Relaxed structures: Ta2Mo2S3Se5

One point defect at a time was put into Ta2Mo2S3Se5: S-on-Mo antisite (site 1 of 2); Ta-on-Mo antisite (site 2 of 2); Ta vacancy (next to 3 S and 3 Se). The perfect cell has 36 atoms. Its lattice was held, and the atoms relaxed.

Ta2Mo2S3Se5 (P3m1), relaxed in r2SCAN+rVV10:
{"group": "P3m1", "cell": {"a": 3.332, "c": 25.502}, "sites": [["Mo", "1a", 0, 0, 0.3747], ["Mo", "1b", "1/3", "2/3", 0.6292], ["S", "1a", 0, 0, 0.0562], ["S", "1b", "1/3", "2/3", 0.8167], ["S", "1b", "1/3", "2/3", 0.9383], ["Se", "1a", 0, 0, 0.1835], ["Se", "1a", 0, 0, 0.5647], ["Se", "1a", 0, 0, 0.6939], ["Se", "1b", "1/3", "2/3", 0.3101], ["Se", "1b", "1/3", "2/3", 0.4393], ["Ta", "1a", 0, 0, 0.8776], ["Ta", "1b", "1/3", "2/3", 0.1158]]}

Ta2Mo2S3Se5 (P3m1), relaxed in rVV10:
{"group": "P3m1", "cell": {"a": 3.378, "c": 25.556}, "sites": [["Mo", "1a", 0, 0, 0.6253], ["Mo", "1b", "1/3", "2/3", 0.3704], ["S", "1a", 0, 0, 0.9449], ["S", "1b", "1/3", "2/3", 0.0611], ["S", "1b", "1/3", "2/3", 0.1839], ["Se", "1a", 0, 0, 0.3047], ["Se", "1a", 0, 0, 0.436], ["Se", "1a", 0, 0, 0.8158], ["Se", "1b", "1/3", "2/3", 0.5597], ["Se", "1b", "1/3", "2/3", 0.6911], ["Ta", "1a", 0, 0, 0.1223], ["Ta", "1b", "1/3", "2/3", 0.8848]]}

A neutral S-on-Mo antisite (site 1 of 2) in Ta2Mo2S3Se5 (P3m1), 36-atom cell, relaxed in r2SCAN+rVV10:
{"group": "P31m", "cell": {"a": 5.771, "c": 25.502}, "sites": [["Mo", "2b", "1/3", "2/3", 0.6165], ["Mo", "3c", 0, 0.3337, 0.3702], ["S", "1a", 0, 0, 0.6596], ["S", "1a", 0, 0, 0.9445], ["S", "2b", "1/3", "2/3", 0.9446], ["S", "3c", 0, 0.3333, 0.0617], ["S", "3c", 0, 0.3333, 0.1832], ["Se", "1a", 0, 0, 0.3055], ["Se", "1a", 0, 0, 0.4344], ["Se", "1a", 0, 0, 0.817], ["Se", "2b", "1/3", "2/3", 0.3055], ["Se", "2b", "1/3", "2/3", 0.4347], ["Se", "2b", "1/3", "2/3", 0.8176], ["Se", "3c", 0, 0.3377, 0.5553], ["Se", "3c", 0, 0.3717, 0.6892], ["Ta", "1a", 0, 0, 0.1223], ["Ta", "2b", "1/3", "2/3", 0.1223], ["Ta", "3c", 0, 0.3332, 0.8851]]}

A neutral S-on-Mo antisite (site 1 of 2) in Ta2Mo2S3Se5 (P3m1), 36-atom cell, relaxed in rVV10:
{"group": "P31m", "cell": {"a": 5.85, "c": 25.556}, "sites": [["Mo", "2b", "1/3", "2/3", 0.384], ["Mo", "3c", 0, 0.6663, 0.6306], ["S", "1a", 0, 0, 0.0541], ["S", "1a", 0, 0, 0.3383], ["S", "2b", "1/3", "2/3", 0.0539], ["S", "3c", 0, 0.6667, 0.8162], ["S", "3c", 0, 0.6667, 0.939], ["Se", "1a", 0, 0, 0.1833], ["Se", "1a", 0, 0, 0.5655], ["Se", "1a", 0, 0, 0.6964], ["Se", "2b", "1/3", "2/3", 0.1826], ["Se", "2b", "1/3", "2/3", 0.5651], ["Se", "2b", "1/3", "2/3", 0.6965], ["Se", "3c", 0, 0.6229, 0.3095], ["Se", "3c", 0, 0.6651, 0.4457], ["Ta", "1a", 0, 0, 0.8777], ["Ta", "2b", "1/3", "2/3", 0.8778], ["Ta", "3c", 0, 0.6668, 0.1139]]}

A neutral Ta-on-Mo antisite (site 2 of 2) in Ta2Mo2S3Se5 (P3m1), 36-atom cell, relaxed in r2SCAN+rVV10:
{"group": "P31m", "cell": {"a": 5.771, "c": 25.502}, "sites": [["Mo", "2b", "1/3", "2/3", 0.3714], ["Mo", "3c", 0, 0.6667, 0.6251], ["S", "1a", 0, 0, 0.0616], ["S", "1a", 0, 0, 0.1831], ["S", "2b", "1/3", "2/3", 0.0616], ["S", "2b", "1/3", "2/3", 0.1831], ["S", "3c", 0, 0.6667, 0.9436], ["Se", "1a", 0, 0, 0.5605], ["Se", "1a", 0, 0, 0.6897], ["Se", "2b", "1/3", "2/3", 0.5606], ["Se", "2b", "1/3", "2/3", 0.6897], ["Se", "3c", 0, 0.6614, 0.3059], ["Se", "3c", 0, 0.662, 0.4365], ["Se", "3c", 0, 0.6667, 0.8163], ["Ta", "1a", 0, 0, 0.3712], ["Ta", "1a", 0, 0, 0.884], ["Ta", "2b", "1/3", "2/3", 0.884], ["Ta", "3c", 0, 0.6667, 0.1222]]}

A neutral Ta-on-Mo antisite (site 2 of 2) in Ta2Mo2S3Se5 (P3m1), 36-atom cell, relaxed in rVV10:
{"group": "P31m", "cell": {"a": 5.85, "c": 25.556}, "sites": [["Mo", "2b", "1/3", "2/3", 0.629], ["Mo", "3c", 0, 0.3333, 0.3747], ["S", "1a", 0, 0, 0.8164], ["S", "1a", 0, 0, 0.9392], ["S", "2b", "1/3", "2/3", 0.8164], ["S", "2b", "1/3", "2/3", 0.9392], ["S", "3c", 0, 0.3333, 0.0553], ["Se", "1a", 0, 0, 0.3089], ["Se", "1a", 0, 0, 0.4403], ["Se", "2b", "1/3", "2/3", 0.3089], ["Se", "2b", "1/3", "2/3", 0.4402], ["Se", "3c", 0, 0.3333, 0.1843], ["Se", "3c", 0, 0.3379, 0.5628], ["Se", "3c", 0, 0.3385, 0.6956], ["Ta", "1a", 0, 0, 0.1154], ["Ta", "1a", 0, 0, 0.6293], ["Ta", "2b", "1/3", "2/3", 0.1154], ["Ta", "3c", 0, 0.3333, 0.8779]]}

A neutral Ta vacancy (next to 3 S and 3 Se) in Ta2Mo2S3Se5 (P3m1), 36-atom cell, relaxed in r2SCAN+rVV10:
{"group": "P31m", "cell": {"a": 5.771, "c": 25.502}, "sites": [["Mo", "1a", 0, 0, 0.3702], ["Mo", "2b", "1/3", "2/3", 0.3702], ["Mo", "3c", 0, 0.667, 0.6238], ["S", "1a", 0, 0, 0.062], ["S", "1a", 0, 0, 0.1835], ["S", "2b", "1/3", "2/3", 0.062], ["S", "2b", "1/3", "2/3", 0.1835], ["S", "3c", 0, 0.6806, 0.942], ["Se", "1a", 0, 0, 0.5592], ["Se", "1a", 0, 0, 0.6888], ["Se", "2b", "1/3", "2/3", 0.5592], ["Se", "2b", "1/3", "2/3", 0.6882], ["Se", "3c", 0, 0.3864, 0.8176], ["Se", "3c", 0, 0.6667, 0.4347], ["Se", "3c", 0, 0.6667, 0.3056], ["Ta", "2b", "1/3", "2/3", 0.893], ["Ta", "3c", 0, 0.6666, 0.1227]]}

A neutral Ta vacancy (next to 3 S and 3 Se) in Ta2Mo2S3Se5 (P3m1), 36-atom cell, relaxed in rVV10:
{"group": "P31m", "cell": {"a": 5.85, "c": 25.556}, "sites": [["Mo", "1a", 0, 0, 0.63], ["Mo", "2b", "1/3", "2/3", 0.63], ["Mo", "3c", 0, 0.333, 0.3755], ["S", "1a", 0, 0, 0.8163], ["S", "1a", 0, 0, 0.9391], ["S", "2b", "1/3", "2/3", 0.8162], ["S", "2b", "1/3", "2/3", 0.9391], ["S", "3c", 0, 0.3184, 0.0578], ["Se", "1a", 0, 0, 0.3094], ["Se", "1a", 0, 0, 0.4412], ["Se", "2b", "1/3", "2/3", 0.31], ["Se", "2b", "1/3", "2/3", 0.4412], ["Se", "3c", 0, 0.3333, 0.6957], ["Se", "3c", 0, 0.3333, 0.5644], ["Se", "3c", 0, 0.625, 0.1828], ["Ta", "2b", "1/3", "2/3", 0.1068], ["Ta", "3c", 0, 0.3334, 0.8777]]}
